Relaxed structures: AlTaO4

In AlTaO4, a fraction x of the Ta atoms was replaced by Nb. Every composition used one cell of 12 atoms with 2 of these sites, and the atoms and the lattice relaxed.

Al2TaNbO8 (Cm), unstable to distortion according to a learned potential, relaxed in PBE:
{"group": "Cm", "cell": {"a": 16.181, "b": 3.61, "c": 5.04, "beta": 90.05}, "sites": [["Al", "2a", 0.2428, 0, 0.5047], ["Al", "2a", 0.2569, 0.5, 0.0024], ["Nb", "2a", 0.0873, 0.5, 0.7347], ["O", "2a", 0.0115, 0.5, 0.3981], ["O", "2a", 0.1275, 0, 0.6095], ["O", "2a", 0.1461, 0.5, 0.0537], ["O", "2a", 0.239, 0.5, 0.6342], ["O", "2a", 0.2616, 0, 0.1333], ["O", "2a", 0.3536, 0, 0.5549], ["O", "2a", 0.3733, 0.5, 0.1096], ["O", "2a", 0.4885, 0, 0.8982], ["Ta", "2a", 0.412, 0, 0.2335]]}

AlNbO4 (Cmc21), unstable to distortion according to a learned potential, relaxed in PBE:
{"group": "Cmc2_1", "cell": {"a": 3.588, "b": 16.262, "c": 5.063}, "sites": [["Al", "4a", 0, 0.2435, 0.5076], ["Nb", "4a", 0, 0.4125, 0.2357], ["O", "4a", 0, 0.1278, 0.6068], ["O", "4a", 0, 0.2594, 0.14], ["O", "4a", 0, 0.3547, 0.5517], ["O", "4a", 0, 0.4889, 0.8916]]}
